Magnetic moments of Ba2IrMnO6 (I4/mmm)

The starting structure is that of Sr2CuOsO6 (I4/m), with Cu replaced by Mn, Sr replaced by Ba, and Os replaced by Ir.

VASP relaxed the atoms and the lattice in PBE+U, with PBE PAW potentials (O, Mn_pv, Ba_sv_GW, Ir), a 520 eV cutoff, Gaussian smearing of 0.05 eV, U = 3.9 eV on Mn d and 4×4×3 k-points along the computed cell's own vectors. r2SCAN was run once at that geometry, with no U, from the same starting spins. The spins are collinear and spin–orbit coupling is left out, so no moment has an orbital part. An atom's moment is the part within a sphere round it, so the atoms' moments needn't add up to the cell's. In a test, such moments on V to Ni lay typically 0.2 to 0.4 μB from measured ordered moments. In a test, a search of spin orders like the one below ended with antiparallel spins for three in four known antiferromagnets, and with parallel ones for seven in eight ferromagnets.

Computing times, on virtual CPUs of a shared Intel Xeon server
Method | k-points | Work | Runs | Total CPU time
PBE+U (VASP) | 4×4×3 | 1 cell of 20 atoms, relaxed | 9 | 2.2 h
r2SCAN (VASP) | 4×4×3 | 1 cell of 20 atoms, fixed geometry | 1 | 54 min
A total includes any relaxation, mostly from another method's geometry, and further runs for band edges, spin states, other properties or references, whose cells and meshes can differ.

In a metal, r2SCAN tends to overstate moments. The PBE+U formation energy is against the pure elements, each relaxed by the same method but with no U on Mn. It includes the fitted corrections of Wang et al. (2021) that the Materials Project uses: −0.687 eV for each O and −1.668 eV for each Mn. In a test on known compounds, such values lay typically 0.05 eV per atom from measured enthalpies, and over 0.18 in one case of ten. It doesn't show whether the crystal is stable against other compounds.

The crystal is tetragonal (I4/mmm). Its 20-atom cell in JSON:
{"lattice_angstrom": [[-2.9361, 2.9361, 4.1522], [2.9361, -2.9361, 4.1522], [5.762, 5.762, 0.0]], "species": ["O", "O", "O", "O", "O", "O", "O", "O", "O", "O", "O", "O", "Mn", "Mn", "Ba", "Ba", "Ba", "Ba", "Ir", "Ir"], "fractional": [[0.2632, 0.2632, 0.0], [0.7632, 0.2368, 0.5], [0.7368, 0.7368, 0.0], [0.7368, 0.2632, 0.0], [0.0, 0.0, 0.2599], [0.5, 0.5, 0.2401], [0.7632, 0.7632, 0.5], [0.2632, 0.7368, 0.0], [0.2368, 0.2368, 0.5], [0.2368, 0.7632, 0.5], [0.5, 0.5, 0.7599], [0.0, 0.0, 0.7401], [0.0, 0.0, 0.0], [0.5, 0.5, 0.5], [0.0, 0.5, 0.25], [0.5, 0.0, 0.25], [0.5, 0.0, 0.75], [0.0, 0.5, 0.75], [0.5, 0.5, 0.0], [0.0, 0.0, 0.5]]}

Spin moments in μB, in the same order of atoms:
PBE+U: 0.17 −0.17 0.17 0.17 −0.14 0.14 −0.17 0.17 −0.17 −0.17 0.14 −0.14 4.54 −4.54 0.00 0.00 0.00 0.00 1.42 −1.42
r2SCAN: 0.18 −0.18 0.18 0.18 −0.14 0.14 −0.18 0.18 −0.18 −0.18 0.14 −0.14 4.32 −4.32 0.00 0.00 0.00 0.00 1.52 −1.52

Property | Method and value
Net spin moment of the 20-atom cell | PBE+U gives 0.00 μB, r2SCAN gives 0.00 μB
Formation energy | PBE+U gives −2.287 eV/atom
Volume | PBE+U gives 14.05 Å³ per atom

In PBE+U the state given has antiparallel spins that cancel, and no gap or one of under 0.1 eV. Its spins started with sizes of 5 μB on Mn and 1 μB on Ir. The cell was doubled to hold this order. The crystal was first relaxed from a start with parallel spins, and two other patterns of signs were then tried at that geometry. The lower lay 113 meV per atom of Ir or Mn below the first state, so it was relaxed in its turn and is the one given. The first had parallel spins, with a net moment of 10.79 μB for this cell. An order that wasn't tried may lie lower. The relaxation kept the symmetry of the atoms and their starting spins. Any distortions of under 0.02 Å were then averaged out. The crystal started in the space group I4/m and ended in I4/mmm. That change may belong to this one state at 0 K, and need not be seen in a sample.